Crystal record: Zr2Mn2Zn6CuHg (R3m)

Zr2Mn2Zn6CuHg was modelled from ZrMnZn4 (F-43m) by replacing 25% of the Zn by Cu in an ordered pattern, then making a 1 + 1 superlattice of Cu and Hg (0001) planes ({111} on the underlying cubic axes).

Method
Structure relaxed by PBEsol in our DFT code. Also run on that structure: the hybrid HSE06 (our DFT code). Relaxed separately: the machine-learned potential SevenNet-l3i5.

Computing times, on virtual CPUs of a shared AMD EPYC server
Method | k-points | One run
PBEsol (our DFT code) | 7×7×7 | 90 s on 2 CPUs
r2SCAN (our DFT code) | 7×7×7 | 2 min on 2 CPUs
rMS-RPBEl (VASP) | 7×7×7 | not given
HSE06 (our DFT code) | 7×7×7 | 2.7 min on 16 CPUs
SevenNet-l3i5 | n/a | under 1 s on 1 CPU
PBEsol+DMFT (w2dynamics) | 8×8×8 | not given
One run is the wall time to compute the 12-atom cell from scratch, at fixed geometry with those k-points, plus any analysis of its bands, orbitals and charges, which differs between methods. DMFT's k-points and times are for primitive cells, which can have fewer atoms, and one run covers its bands and all the iterations of its loop.

The formation energy's elemental references include antiferromagnetic fcc Mn. HSE06 tends to make a metal's bands too wide and its moments too large, so a GGA is often nearer to measurement. The density of states is a broadened average over interpolated bands, and can be 20% or more from the value at the Fermi level itself. Bulk Zr2Mn2Zn6CuHg (1 + 1 superlattice) was computed with parallel spins. At its relaxed geometry under PBEsol, the lower of two antiparallel starts ends about 75 meV per magnetic atom higher, and no other order was tried.

Structure
The crystal is trigonal, R3m (No. 160, hexagonal axes), with a = 4.992 Å, c = 24.806 Å. Its sites are Mn 3a (0, 0, 0.6214), 3a (0, 0, 0.1238); Hg 3a (0, 0, 0.3125); Cu 3a (0, 0, 0.8130); Zn 9b (0.3345, 0.1673, 0.2253), 9b (0.5025, 0.0050, 0.0675); Zr 3a (0, 0, 0.5000), 3a (0, 0, 0.0008).

Properties
Property | PBEsol | HSE06 | SevenNet-l3i5
Formation energy (eV/atom) | −0.086 | n/a | −0.079
Spin moment per atom (μB) | 0.25 | 0.27 | n/a
Volume per atom (Å³) | 14.87 | n/a | 16.26
Bulk modulus (GPa) | n/a | n/a | 91
Density of states within 0.4 eV of E_F (states/eV per atom) | 0.55 | 0.45 | n/a

It has no band gap in PBEsol, and the states at the Fermi level are mainly Mn d and Zr d. It has none in HSE06 either. Dynamical mean-field theory (PBEsol+DMFT in w2dynamics; U = 6 eV and J = 0.76 eV on Mn d) describes the paramagnet at 600 K. Such results depend on U and J. The paramagnet is a metal whose carriers scatter strongly off the large moments of Mn, so no mass enhancement is given. It has unscreened d moments of up to 2.4 μB.

Stability
At 0 K, SevenNet-l3i5 finds no imaginary vibration in a supercell of 48 atoms.